Relaxed structures: Ge7Si

One point defect at a time was put into Ge7Si: Si vacancy (site 1 of 2); Ge vacancy (site 1 of 14); Ge vacancy (site 4 of 14). The perfect cell has 32 atoms. Its lattice was held, and the atoms relaxed.

Ge7Si (Pm), relaxed in PBEsol (our DFT code):
{"group": "Pm", "cell": {"a": 6.873, "b": 3.98, "c": 13.094, "beta": 90.0}, "sites": [["Ge", "1a", 0.329, 0, 0.0284], ["Ge", "1a", 0.3322, 0, 0.72], ["Ge", "1a", 0.3327, 0, 0.5323], ["Ge", "1a", 0.3331, 0, 0.2171], ["Ge", "1a", 0.667, 0, 0.2816], ["Ge", "1a", 0.6674, 0, 0.47], ["Ge", "1a", 0.6674, 0, 0.9671], ["Ge", "1a", 0.6713, 0, 0.779], ["Ge", "1b", 0.1625, 0.5, 0.7838], ["Ge", "1b", 0.1665, 0.5, 0.4689], ["Ge", "1b", 0.1669, 0.5, 0.2811], ["Ge", "1b", 0.8334, 0.5, 0.2179], ["Ge", "1b", 0.8338, 0.5, 0.535], ["Ge", "1b", 0.8368, 0.5, 0.03], ["Si", "1b", 0.1657, 0.5, 0.9685], ["Si", "1b", 0.8344, 0.5, 0.7195]]}

A neutral Si vacancy (site 1 of 2) in Ge7Si (Pm), 32-atom cell, relaxed in PBEsol (our DFT code):
31
Lattice="-6.8726 3.9797 0.0001 6.8726 3.9797 -0.0001 0.0002 -3.9797 -13.094" pbc="T T T"
Si -1.144 -1.99 -12.688
Ge -4.58 -0.035 -12.683
Ge 2.293 0.035 -12.684
Ge -1.076 1.99 -10.654
Ge -1.104 -1.99 -10.272
Ge -4.598 0.003 -10.218
Ge 2.274 -0.003 -10.218
Ge 4.635 -0.062 -9.523
Ge -2.238 0.062 -9.522
Si 1.11 1.99 -9.497
Si 1.152 -1.99 -9.424
Ge -2.279 0.03 -7.025
Ge -5.726 1.99 -7.007
Ge 1.125 1.99 -7.046
Ge -2.279 3.95 -7.025
Ge 5.714 1.99 -6.176
Ge 2.29 0.006 -6.147
Ge -1.137 1.99 -6.104
Ge 2.29 3.974 -6.147
Ge -1.177 5.969 -3.701
Ge -1.153 1.99 -3.632
Ge -4.588 3.965 -3.646
Ge 2.284 3.994 -3.647
Ge 1.15 1.99 -2.818
Ge -2.291 3.988 -2.75
Ge 4.582 3.972 -2.75
Ge 1.095 5.969 -2.758
Ge 1.134 1.99 -0.346
Ge 4.701 3.849 -0.244
Ge -2.172 4.111 -0.244
Ge 0.855 5.969 -0.228

A neutral Si vacancy (site 1 of 2) in Ge7Si (Pm), 32-atom cell, relaxed in r2SCAN (GPAW):
31
Lattice="-6.8832 3.9818 -0.0013 6.8832 3.9818 0.0013 -0.0025 -3.9818 -13.1372" pbc="T T T"
Si -1.097 -1.991 -12.658
Ge -4.612 0.01 -12.651
Ge 2.271 -0.01 -12.649
Ge -1.081 1.991 -10.635
Ge -1.118 -1.991 -10.247
Ge -4.595 0.001 -10.196
Ge 2.288 -0.001 -10.195
Ge 4.653 -0.072 -9.517
Ge -2.231 0.072 -9.518
Si 1.1 1.991 -9.506
Si 1.15 -1.991 -9.427
Ge 1.134 1.991 -7.063
Ge -2.284 0.019 -7.021
Ge -5.748 1.991 -7.004
Ge -2.284 3.963 -7.021
Ge 2.29 0.006 -6.188
Ge -1.133 1.991 -6.161
Ge 5.719 1.991 -6.165
Ge 2.29 3.975 -6.188
Ge -1.144 1.991 -3.696
Ge -4.602 3.971 -3.698
Ge 2.281 3.993 -3.697
Ge -1.171 5.973 -3.675
Ge 1.152 1.991 -2.871
Ge -2.309 3.961 -2.818
Ge 4.574 4.003 -2.817
Ge 1.126 5.973 -2.794
Ge 1.142 1.991 -0.406
Ge -2.306 3.889 -0.348
Ge 4.577 4.074 -0.347
Ge 1.073 5.973 -0.297

A neutral Ge vacancy (site 1 of 14) in Ge7Si (Pm), 32-atom cell, spin-polarized, relaxed in PBEsol (our DFT code):
31
Lattice="-6.8726 3.9797 0.0001 6.8726 3.9797 -0.0001 0.0002 -3.9797 -13.094" pbc="T T T"
Si -1.223 -2.083 -12.821
Ge 2.532 0 -12.813
Si -1.223 2.083 -12.821
Ge -4.628 0 -12.711
Ge -1.128 -2.012 -10.369
Ge -1.128 2.012 -10.369
Ge 2.267 0 -10.29
Ge -4.627 0 -10.238
Si 1.126 -1.986 -9.462
Ge -2.281 0 -9.507
Si 1.126 1.986 -9.462
Ge 4.586 0 -9.421
Ge -2.287 0 -7.029
Ge -5.739 1.979 -7.006
Ge 1.134 2.001 -7.006
Ge -2.275 3.98 -6.939
Ge 2.278 0 -6.154
Ge -1.156 1.958 -6.085
Ge 5.717 2.022 -6.085
Ge 2.316 3.98 -6.106
Ge -4.584 3.98 -3.687
Ge -1.186 1.899 -3.581
Ge 2.411 3.98 -3.587
Ge -1.186 6.061 -3.581
Ge 1.149 2.003 -2.856
Ge -2.277 3.98 -2.859
Ge 1.149 5.956 -2.856
Ge 4.607 3.98 -2.256
Ge 1.104 2.027 -0.394
Ge -2.288 3.98 -0.388
Ge 1.104 5.933 -0.394

A neutral Ge vacancy (site 4 of 14) in Ge7Si (Pm), 32-atom cell, relaxed in PBEsol (our DFT code):
31
Lattice="-6.8726 3.9797 0.0001 6.8726 3.9797 -0.0001 0.0002 -3.9797 -13.094" pbc="T T T"
Ge -4.583 0.016 -12.66
Ge 2.289 -0.016 -12.66
Si -1.148 1.99 -12.715
Si -1.15 -1.99 -12.63
Ge -1.109 1.99 -10.281
Ge -1.117 -1.99 -10.186
Ge -4.586 0.005 -10.158
Ge 2.286 -0.005 -10.158
Si 1.151 -1.99 -9.379
Si 1.139 1.99 -9.369
Ge -2.255 0.029 -9.309
Ge 4.618 -0.029 -9.309
Ge -5.729 1.99 -6.952
Ge 0.95 1.99 -6.908
Ge -2.146 0.228 -6.792
Ge -2.146 3.752 -6.792
Ge 2.308 0.022 -6.177
Ge 5.698 1.99 -6.162
Ge 2.308 3.958 -6.177
Ge -1.195 1.99 -4.148
Ge -4.602 3.989 -3.707
Ge 2.271 3.97 -3.707
Ge -1.161 5.969 -3.697
Ge 1.032 1.99 -2.955
Ge -2.274 3.918 -2.927
Ge 4.598 4.042 -2.927
Ge 1.136 5.969 -2.856
Ge 1.081 1.99 -0.44
Ge -2.258 3.956 -0.417
Ge 4.615 4.003 -0.417
Ge 1.13 5.969 -0.394

A neutral Ge vacancy (site 4 of 14) in Ge7Si (Pm), 32-atom cell, relaxed in r2SCAN (GPAW):
31
Lattice="-6.8832 3.9818 -0.0013 6.8832 3.9818 0.0013 -0.0025 -3.9818 -13.1372" pbc="T T T"
Si -1.149 -1.991 -12.701
Ge -4.596 0.02 -12.732
Ge 2.287 -0.02 -12.731
Si -1.149 1.991 -12.733
Ge -1.12 -1.991 -10.259
Ge -1.105 1.991 -10.281
Ge -4.592 0.014 -10.241
Ge 2.291 -0.014 -10.239
Si 1.148 -1.991 -9.445
Ge -2.274 0.009 -9.382
Ge 4.61 -0.009 -9.38
Si 1.179 1.991 -9.432
Ge -5.746 1.991 -7.021
Ge 1.2 1.991 -7
Ge -2.272 0.037 -6.892
Ge -2.272 3.944 -6.892
Ge 2.279 -0.025 -6.115
Ge 5.751 1.991 -6.105
Ge 2.279 4.007 -6.115
Ge -1.205 1.991 -4.088
Ge -4.608 3.994 -3.658
Ge 2.275 3.97 -3.657
Ge -1.165 5.973 -3.653
Ge 1.022 1.991 -2.959
Ge -2.275 3.92 -2.919
Ge 4.608 4.044 -2.917
Ge 1.134 5.973 -2.844
Ge 1.087 1.991 -0.452
Ge -2.262 3.967 -0.406
Ge 4.621 3.997 -0.404
Ge 1.128 5.973 -0.378
